Relaxed structures: Sn4GeTe5

In Sn4GeTe5, every Ge atom was replaced by Zn or Pb. Each began in the structure of Sn4GeTe5, and the atoms and the lattice relaxed within its symmetry.

Sn4ZnTe5 (I4/mmm), unstable to distortion according to a learned potential, relaxed in r2SCAN (VASP):
{"group": "I4/mmm", "cell": {"a": 4.462, "c": 30.962}, "sites": [["Sn", "4e", 0, 0, 0.1994], ["Sn", "4e", 0, 0, 0.4039], ["Te", "2b", 0, 0, 0.5], ["Te", "4e", 0, 0, 0.0909], ["Te", "4e", 0, 0, 0.2995], ["Zn", "2a", 0, 0, 0]]}

Sn4PbTe5 (I4/mmm), relaxed in r2SCAN (VASP):
{"group": "I4/mmm", "cell": {"a": 4.53, "c": 32.012}, "sites": [["Pb", "2a", 0, 0, 0], ["Sn", "4e", 0, 0, 0.2004], ["Sn", "4e", 0, 0, 0.3994], ["Te", "2b", 0, 0, 0.5], ["Te", "4e", 0, 0, 0.1017], ["Te", "4e", 0, 0, 0.3003]]}
